Computed properties of Ca2MoO5 (I4mm)

This crystal was built from Ba2MoO5 (I4mm) by replacing Ba by Ca.

The geometry is from HSE06 (VASP, 520 eV cutoff) under symmetry constraints. Single-point runs followed with G0W0@HSE06 (VASP). Values from r2SCAN (VASP) and the machine-learned potential MACE-MPA-0+D3(BJ) follow a separate relaxation.

Computing times, on virtual CPUs of a shared AMD EPYC server
Method | k-points | One run
HSE06 (VASP) | 3×3×3 | 5.6 min on 8 CPUs
r2SCAN (VASP) | 6×6×6 | 5.2 min on 1 CPU
MN15-L (VASP) | 6×6×6 | 15 min on 4 CPUs
DD-r2SCANH (VASP) | 3×3×3 | 4.9 min on 8 CPUs
G0W0@HSE06 (VASP) | 2×2×2 | 10 min on 12 CPUs
G0W0+BSE (VASP) | 5×5×5 | 16 min on 16 CPUs
MACE-MPA-0+D3(BJ) | n/a | under 1 s on 1 CPU
One run is the wall time to compute the 8-atom cell from scratch, at fixed geometry with those k-points, plus any analysis of its bands, orbitals and charges, which differs between methods. One run of DD-r2SCANH (VASP) leaves out the run for its permittivity. Semilocal runs correct the energies, forces and stresses of HSE06 (VASP) for a coarse k-mesh, and a single run's time leaves them out. The time of a method with +BSE in its name includes its semilocal bands and screening, but not the run whose gap it borrows.

A machine-learned potential finds that this structure, once disturbed, distorts and gains at least 85 meV per atom. The G0W0@HSE06 gap is rough, as its basis and k-mesh aren't fully converged. The HSE06 k-mesh is coarse, which can put its gap about 0.05 eV off.

The crystal is tetragonal (I4mm). Its primitive cell in fractional coordinates:
a, b, c = 6.052, 6.052, 6.052 Å; α, β, γ = 122.02°, 122.02°, 86.54°
O 0.5736 0.5736 0
O 0.0504 0.6211 0
O 0.0504 0.0504 0.4292
O 0.6211 0.0504 0
O 0.6211 0.6211 0.5708
Mo 0.7713 0.7713 0
Ca 0.4313 0.9313 0.5
Ca 0.9313 0.4313 0.5

Ca has 4 O at 2.26 Å; Mo has 5 O at 1.74 to 1.87 Å.

Property | Method and value
Band gap (eV) | HSE06 gives 4.79, G0W0@HSE06 gives 5.29, r2SCAN gives 3.59
Formation energy (eV/atom) | HSE06 gives −2.493, r2SCAN gives −2.654
Volume per atom (Å³) | HSE06 gives 18.96, r2SCAN gives 17.28, MACE-MPA-0+D3(BJ) gives 17.11
Harmonic-mean electron mass (m_e) | HSE06 gives 3.407

In HSE06 the gap is indirect; the conduction edge is mainly Mo d and O p. Excitons were added by the Bethe-Salpeter equation (G0W0+BSE, in VASP), on r2SCAN bands moved rigidly to the gap of G0W0@HSE06. In tests, such excitons' binding energies lay 10 to 90% above those of published calculations. The ions are held still. In a polar crystal their screening weakens the real binding, at times severalfold if it is well under 1 eV. The equation's k-mesh and limited bands can put its refractive index 5% off, or 10% near the absorption edge. Too narrow a borrowed gap puts the excitons too low by as much, and an index too high. In G0W0+BSE, the lowest direct exciton's binding energy is 2.67 eV, the lowest bright exciton's energy is 2.96 eV and the mean refractive index at 589 nm is 1.78. The binding energy counts from the smallest direct gap, and that exciton is dark or weak.

At 0 K, MACE-MPA-0+D3(BJ) finds it unstable, with imaginary vibration at the zone centre (down to 139i cm⁻¹).